Relaxed structures: Cd2Ge2As3P

In Cd2Ge2As3P, every Cd atom was replaced by Mg, Zn, Sn or Hg. Each began in the structure of Cd2Ge2As3P, and the atoms and the lattice relaxed within its symmetry.

Mg2Ge2As3P (C2), relaxed in r2SCAN (VASP):
{"group": "C2", "cell": {"a": 12.416, "b": 5.927, "c": 5.885, "beta": 117.82}, "sites": [["As", "2a", 0, 0.1529, 0], ["As", "4c", 0.2498, 0.6274, 0.2723], ["Ge", "4c", 0.1235, 0.3805, 0.3786], ["Mg", "4c", 0.1209, 0.8684, 0.8635], ["P", "2b", 0, 0.5945, 0.5]]}

Mg2Ge2As3P (C2), relaxed in PBEsol (GPAW):
{"group": "C2", "cell": {"a": 12.382, "b": 5.947, "c": 5.897, "beta": 117.95}, "sites": [["As", "2a", 0, 0.153, 0], ["As", "4c", 0.2498, 0.6277, 0.2716], ["Ge", "4c", 0.1237, 0.3805, 0.3787], ["Mg", "4c", 0.1202, 0.8681, 0.8622], ["P", "2b", 0, 0.5944, 0.5]]}

Zn2Ge2As3P (C2), relaxed in r2SCAN (VASP):
{"group": "C2", "cell": {"a": 12.396, "b": 5.626, "c": 5.605, "beta": 116.62}, "sites": [["As", "2a", 0, 0.1279, 0], ["As", "4c", 0.2499, 0.6274, 0.2486], ["Ge", "4c", 0.1236, 0.3814, 0.3785], ["P", "2b", 0, 0.6189, 0.5], ["Zn", "4c", 0.1209, 0.8678, 0.8607]]}

Zn2Ge2As3P (C2), relaxed in PBEsol (GPAW):
{"group": "C2", "cell": {"a": 12.388, "b": 5.614, "c": 5.591, "beta": 116.56}, "sites": [["As", "2a", 0, 0.1254, 0], ["As", "4c", 0.2499, 0.6276, 0.2454], ["Ge", "4c", 0.1238, 0.3815, 0.3785], ["P", "2b", 0, 0.6215, 0.5], ["Zn", "4c", 0.1205, 0.8675, 0.8602]]}

Sn2Ge2As3P (C2), unstable to distortion according to a learned potential, relaxed in PBEsol (GPAW):
{"group": "C2", "cell": {"a": 10.364, "b": 6.874, "c": 6.796, "beta": 129.47}, "sites": [["As", "2b", 0, 0.424, 0.5], ["As", "4c", 0.2468, 0.3768, 0.2079], ["Ge", "4c", 0.1213, 0.6322, 0.8779], ["P", "2a", 0, 0.8339, 0], ["Sn", "4c", 0.1139, 0.1121, 0.358]]}

Hg2Ge2As3P (C2), relaxed in PBEsol (GPAW):
{"group": "C2", "cell": {"a": 12.676, "b": 5.905, "c": 5.875, "beta": 116.98}, "sites": [["As", "2a", 0, 0.1489, 0], ["As", "4c", 0.2484, 0.6321, 0.2702], ["Ge", "4c", 0.1237, 0.3799, 0.3763], ["Hg", "4c", 0.1197, 0.8673, 0.8528], ["P", "2b", 0, 0.5923, 0.5]]}

Hg2Ge2As3P (C2), held on the lattice of Cd2Ge2As3P, relaxed in r2SCAN (VASP):
{"group": "C2", "cell": {"a": 12.601, "b": 5.948, "c": 5.907, "beta": 117.44}, "sites": [["As", "2a", 0, 0.1526, 0], ["As", "4c", 0.2485, 0.6312, 0.2737], ["Ge", "4c", 0.1236, 0.3803, 0.3769], ["Hg", "4c", 0.1199, 0.8673, 0.854], ["P", "2b", 0, 0.5899, 0.5]]}

Hg2Ge2As3P (C2), held on the lattice of Cd2Ge2As3P, relaxed in PBEsol (GPAW):
{"group": "C2", "cell": {"a": 12.606, "b": 5.902, "c": 5.86, "beta": 117.21}, "sites": [["As", "2a", 0, 0.1482, 0], ["As", "4c", 0.248, 0.6324, 0.2697], ["Ge", "4c", 0.1238, 0.3798, 0.3761], ["Hg", "4c", 0.1196, 0.868, 0.8515], ["P", "2b", 0, 0.5914, 0.5]]}
